Relaxed structures: TiSi2O6

Biaxial strain was applied to TiSi2O6 in the (001) plane. Positive strain is tensile. Indices refer to the conventional cell of the ordered crystal (C2). The atoms and the rest of the lattice relaxed, so that the only stress is the imposed one.

TiSi2O6 (C2), -1.6% biaxial strain in the (001) plane, relaxed in PBEsol (VASP):
{"group": "C2", "cell": {"a": 9.253, "b": 4.886, "c": 5.692, "beta": 91.08}, "sites": [["O", "4c", 0.0893, 0.331, 0.2155], ["O", "4c", 0.1316, 0.7507, 0.8495], ["O", "4c", 0.2215, 0.9152, 0.4285], ["Si", "4c", 0.2393, 0.2303, 0.3406], ["Ti", "2a", 0, 0.5456, 0]]}

TiSi2O6 (C2), -0.8% biaxial strain in the (001) plane, relaxed in PBEsol (VASP):
{"group": "C2", "cell": {"a": 9.328, "b": 4.926, "c": 5.69, "beta": 91.24}, "sites": [["O", "4c", 0.0936, 0.3303, 0.2103], ["O", "4c", 0.1283, 0.7468, 0.845], ["O", "4c", 0.2219, 0.92, 0.4308], ["Si", "4c", 0.2412, 0.2313, 0.3406], ["Ti", "2a", 0, 0.5432, 0]]}

TiSi2O6 (C2), +0.8% biaxial strain in the (001) plane, relaxed in PBEsol (VASP):
{"group": "C2", "cell": {"a": 9.478, "b": 5.005, "c": 5.68, "beta": 91.45}, "sites": [["O", "4c", 0.1018, 0.3285, 0.1995], ["O", "4c", 0.1221, 0.7376, 0.8363], ["O", "4c", 0.2221, 0.9314, 0.4374], ["Si", "4c", 0.2449, 0.2339, 0.3402], ["Ti", "2a", 0, 0.537, 0]]}

TiSi2O6 (C2), +1.6% biaxial strain in the (001) plane, relaxed in PBEsol (VASP):
{"group": "C2", "cell": {"a": 9.554, "b": 5.045, "c": 5.668, "beta": 91.55}, "sites": [["O", "4c", 0.1059, 0.3275, 0.1938], ["O", "4c", 0.1191, 0.7329, 0.8319], ["O", "4c", 0.222, 0.9374, 0.4411], ["Si", "4c", 0.2466, 0.2353, 0.34], ["Ti", "2a", 0, 0.5337, 0]]}

TiSi2O6 (C2), +1.6% biaxial strain in the (001) plane, other dimensions held, relaxed in PBEsol (VASP):
{"group": "C2", "cell": {"a": 9.554, "b": 5.045, "c": 5.688, "beta": 91.4}, "sites": [["O", "4c", 0.1061, 0.3271, 0.1935], ["O", "4c", 0.119, 0.7314, 0.8319], ["O", "4c", 0.2218, 0.9393, 0.4432], ["Si", "4c", 0.2467, 0.236, 0.3399], ["Ti", "2a", 0, 0.5322, 0]]}
